Relaxed structures: Mg2YSnN

One point defect at a time was put into Mg2YSnN: N vacancy; Sn vacancy; C interstitial. The perfect cell has 30 atoms. Its lattice was held, and the atoms relaxed.

Mg2YSnN (P4/mmm), relaxed in r2SCAN:
{"group": "P4/mmm", "cell": {"a": 4.413, "c": 4.746}, "sites": [["Mg", "2e", 0, 0.5, 0.5], ["N", "1b", 0, 0, 0.5], ["Sn", "1c", 0.5, 0.5, 0], ["Y", "1a", 0, 0, 0]]}

A neutral N vacancy in Mg2YSnN (P4/mmm), 30-atom cell, relaxed in r2SCAN:
{"group": "C2/m", "cell": {"a": 12.962, "b": 8.827, "c": 10.467, "beta": 112.14}, "sites": [["Mg", "2a", 0, 0, 0], ["Mg", "2b", 0, 0.5, 0], ["Mg", "4h", 0, 0.2559, 0.5], ["Mg", "4i", 0.1673, 0.5, 0.6673], ["Mg", "4i", 0.1713, 0, 0.6718], ["Mg", "8j", 0.1648, 0.2505, 0.1646], ["N", "2d", 0, 0.5, 0.5], ["N", "4i", 0.1641, 0, 0.1655], ["N", "4i", 0.1654, 0.5, 0.1644], ["Sn", "4f", 0.25, 0.25, 0.5], ["Sn", "8j", 0.0837, 0.2486, 0.8307], ["Y", "4i", 0.0828, 0.5, 0.3329], ["Y", "4i", 0.0868, 0, 0.3297], ["Y", "4i", 0.2493, 0.5, 0.9987]]}

A neutral N vacancy in Mg2YSnN (P4/mmm), 30-atom cell, relaxed in PBEsol:
{"group": "C2/m", "cell": {"a": 12.884, "b": 8.783, "c": 10.399, "beta": 112.04}, "sites": [["Mg", "2a", 0, 0, 0], ["Mg", "2b", 0, 0.5, 0], ["Mg", "4h", 0, 0.2543, 0.5], ["Mg", "4i", 0.167, 0.5, 0.6672], ["Mg", "4i", 0.1699, 0, 0.6705], ["Mg", "8j", 0.1653, 0.2506, 0.165], ["N", "2d", 0, 0.5, 0.5], ["N", "4i", 0.1643, 0, 0.1658], ["N", "4i", 0.1659, 0.5, 0.1649], ["Sn", "4f", 0.25, 0.25, 0.5], ["Sn", "8j", 0.0834, 0.2487, 0.8311], ["Y", "4i", 0.0831, 0.5, 0.3331], ["Y", "4i", 0.087, 0, 0.3296], ["Y", "4i", 0.2493, 0.5, 0.9988]]}

A neutral Sn vacancy in Mg2YSnN (P4/mmm), 30-atom cell, relaxed in r2SCAN:
{"group": "C2/m", "cell": {"a": 12.962, "b": 8.827, "c": 10.467, "beta": 112.14}, "sites": [["Mg", "4e", 0.25, 0.25, 0], ["Mg", "4i", 0.0834, 0.5, 0.8382], ["Mg", "4i", 0.0837, 0, 0.8315], ["Mg", "4i", 0.2479, 0, 0.5021], ["Mg", "8j", 0.085, 0.2484, 0.3318], ["N", "4f", 0.25, 0.25, 0.5], ["N", "8j", 0.0821, 0.2521, 0.8315], ["Sn", "2c", 0, 0, 0.5], ["Sn", "4i", 0.1683, 0.5, 0.1682], ["Sn", "4i", 0.1703, 0, 0.1688], ["Y", "4g", 0, 0.2485, 0], ["Y", "8j", 0.1659, 0.2492, 0.667]]}

A neutral Sn vacancy in Mg2YSnN (P4/mmm), 30-atom cell, relaxed in PBEsol:
{"group": "C2/m", "cell": {"a": 12.884, "b": 8.783, "c": 10.399, "beta": 112.04}, "sites": [["Mg", "4e", 0.25, 0.25, 0], ["Mg", "4i", 0.0836, 0.5, 0.8375], ["Mg", "4i", 0.0837, 0, 0.8319], ["Mg", "4i", 0.2481, 0, 0.5015], ["Mg", "8j", 0.0846, 0.2483, 0.3322], ["N", "4f", 0.25, 0.25, 0.5], ["N", "8j", 0.0824, 0.252, 0.8315], ["Sn", "2c", 0, 0, 0.5], ["Sn", "4i", 0.1679, 0.5, 0.1681], ["Sn", "4i", 0.1699, 0, 0.1686], ["Y", "4g", 0, 0.2486, 0], ["Y", "8j", 0.1667, 0.2486, 0.6677]]}

A neutral C interstitial in Mg2YSnN (P4/mmm), 30-atom cell, relaxed in r2SCAN:
{"group": "C2/m", "cell": {"a": 12.962, "b": 8.827, "c": 10.467, "beta": 112.14}, "sites": [["C", "2c", 0, 0, 0.5], ["Mg", "4f", 0.25, 0.25, 0.5], ["Mg", "4i", 0.0761, 0, 0.3409], ["Mg", "4i", 0.086, 0.5, 0.3334], ["Mg", "4i", 0.245, 0, 0.9957], ["Mg", "8j", 0.0837, 0.2564, 0.8349], ["N", "4e", 0.25, 0.25, 0], ["N", "8j", 0.083, 0.2545, 0.3312], ["Sn", "2a", 0, 0, 0], ["Sn", "2b", 0, 0.5, 0], ["Sn", "4i", 0.1693, 0, 0.6689], ["Sn", "4i", 0.1703, 0.5, 0.6691], ["Y", "4h", 0, 0.2613, 0.5], ["Y", "8j", 0.1662, 0.2458, 0.1677]]}

A neutral C interstitial in Mg2YSnN (P4/mmm), 30-atom cell, relaxed in PBEsol:
{"group": "C2/m", "cell": {"a": 12.884, "b": 8.783, "c": 10.399, "beta": 112.04}, "sites": [["C", "2c", 0, 0, 0.5], ["Mg", "4f", 0.25, 0.25, 0.5], ["Mg", "4i", 0.077, 0, 0.3403], ["Mg", "4i", 0.0855, 0.5, 0.3329], ["Mg", "4i", 0.246, 0, 0.9967], ["Mg", "8j", 0.0836, 0.2552, 0.8347], ["N", "4e", 0.25, 0.25, 0], ["N", "8j", 0.0832, 0.2543, 0.3312], ["Sn", "2a", 0, 0, 0], ["Sn", "2b", 0, 0.5, 0], ["Sn", "4i", 0.1693, 0, 0.6692], ["Sn", "4i", 0.1702, 0.5, 0.6691], ["Y", "4h", 0, 0.2614, 0.5], ["Y", "8j", 0.1662, 0.2461, 0.1674]]}
